Relaxed structures: Si2SnGe

In Si2SnGe, one Si atom in 12 (next to 4 Sn) was replaced by Al, In or Sb. All runs used one cell of 24 atoms, in which the atoms and the lattice relaxed.

Al substituting for Si (next to 4 Sn) in Si2SnGe (Pmm2), 1 in 12, relaxed in r2SCAN (VASP):
{"group": "Amm2", "cell": {"a": 12.354, "b": 8.139, "c": 11.599}, "sites": [["Al", "2b", 0.5, 0, 0.9887], ["Ge", "2a", 0, 0, 0.3769], ["Ge", "2a", 0, 0, 0.876], ["Ge", "8f", 0.1543, 0.2491, 0.1252], ["Si", "2b", 0.5, 0, 0.4921], ["Si", "4c", 0.1507, 0, 0.0075], ["Si", "4c", 0.153, 0, 0.5078], ["Si", "4d", 0, 0.25, 0.7569], ["Si", "8f", 0.3173, 0.2475, 0.7408], ["Sn", "4c", 0.318, 0, 0.8756], ["Sn", "4c", 0.3223, 0, 0.3743], ["Sn", "4e", 0.5, 0.2486, 0.629]]}

Al substituting for Si (next to 4 Sn) in Si2SnGe (Pmm2), 1 in 12, relaxed in PBEsol (GPAW):
{"group": "Amm2", "cell": {"a": 12.345, "b": 8.131, "c": 11.581}, "sites": [["Al", "2b", 0.5, 0, 0.9883], ["Ge", "2a", 0, 0, 0.3766], ["Ge", "2a", 0, 0, 0.8755], ["Ge", "8f", 0.1545, 0.2491, 0.125], ["Si", "2b", 0.5, 0, 0.4926], ["Si", "4c", 0.1507, 0, 0.0073], ["Si", "4c", 0.1535, 0, 0.5075], ["Si", "4d", 0, 0.25, 0.2568], ["Si", "8f", 0.3177, 0.2476, 0.7411], ["Sn", "4c", 0.3176, 0, 0.8758], ["Sn", "4c", 0.3227, 0, 0.3745], ["Sn", "4e", 0.5, 0.249, 0.6293]]}

In substituting for Si (next to 4 Sn) in Si2SnGe (Pmm2), 1 in 12, relaxed in r2SCAN (VASP):
{"group": "Amm2", "cell": {"a": 12.481, "b": 8.121, "c": 11.652}, "sites": [["Ge", "2a", 0, 0, 0.3766], ["Ge", "2a", 0, 0, 0.8763], ["Ge", "8f", 0.1533, 0.2488, 0.1249], ["In", "2b", 0.5, 0, 0.9852], ["Si", "2b", 0.5, 0, 0.4889], ["Si", "4c", 0.1477, 0, 0.0074], ["Si", "4c", 0.1523, 0, 0.5071], ["Si", "4d", 0, 0.2495, 0.7564], ["Si", "8f", 0.3149, 0.2476, 0.7404], ["Sn", "4c", 0.3097, 0, 0.8741], ["Sn", "4c", 0.3211, 0, 0.3746], ["Sn", "4e", 0.5, 0.238, 0.6366]]}

In substituting for Si (next to 4 Sn) in Si2SnGe (Pmm2), 1 in 12, relaxed in PBEsol (GPAW):
{"group": "Amm2", "cell": {"a": 12.436, "b": 8.122, "c": 11.633}, "sites": [["Ge", "2a", 0, 0, 0.3766], ["Ge", "2a", 0, 0, 0.8751], ["Ge", "8f", 0.1536, 0.2487, 0.1247], ["In", "2b", 0.5, 0, 0.9854], ["Si", "2b", 0.5, 0, 0.4905], ["Si", "4c", 0.148, 0, 0.0075], ["Si", "4c", 0.1529, 0, 0.5071], ["Si", "4d", 0, 0.2499, 0.7564], ["Si", "8f", 0.3157, 0.2481, 0.7409], ["Sn", "4c", 0.31, 0, 0.8735], ["Sn", "4c", 0.3218, 0, 0.375], ["Sn", "4e", 0.5, 0.2401, 0.6357]]}

Sb substituting for Si (next to 4 Sn) in Si2SnGe (Pmm2), 1 in 12, relaxed in r2SCAN (VASP):
{"group": "Amm2", "cell": {"a": 12.615, "b": 8.216, "c": 11.45}, "sites": [["Ge", "2a", 0, 0, 0.3775], ["Ge", "2a", 0, 0, 0.8757], ["Ge", "8f", 0.1519, 0.2499, 0.126], ["Sb", "2b", 0.5, 0, 0.9853], ["Si", "2b", 0.5, 0, 0.4877], ["Si", "4c", 0.1466, 0, 0.01], ["Si", "4c", 0.151, 0, 0.5084], ["Si", "4d", 0, 0.2497, 0.2579], ["Si", "8f", 0.3145, 0.2461, 0.2386], ["Sn", "4c", 0.3039, 0, 0.8674], ["Sn", "4c", 0.32, 0, 0.3778], ["Sn", "4e", 0.5, 0.2333, 0.6359]]}

Sb substituting for Si (next to 4 Sn) in Si2SnGe (Pmm2), 1 in 12, relaxed in PBEsol (GPAW):
{"group": "Amm2", "cell": {"a": 12.6, "b": 8.207, "c": 11.421}, "sites": [["Ge", "2a", 0, 0, 0.3773], ["Ge", "2a", 0, 0, 0.8751], ["Ge", "8f", 0.1522, 0.2499, 0.1259], ["Sb", "2b", 0.5, 0, 0.9854], ["Si", "2b", 0.5, 0, 0.4876], ["Si", "4c", 0.147, 0, 0.0099], ["Si", "4c", 0.1513, 0, 0.5084], ["Si", "4d", 0, 0.2495, 0.2579], ["Si", "8f", 0.3153, 0.2457, 0.2388], ["Sn", "4c", 0.3043, 0, 0.8674], ["Sn", "4c", 0.3201, 0, 0.3783], ["Sn", "4e", 0.5, 0.2334, 0.636]]}
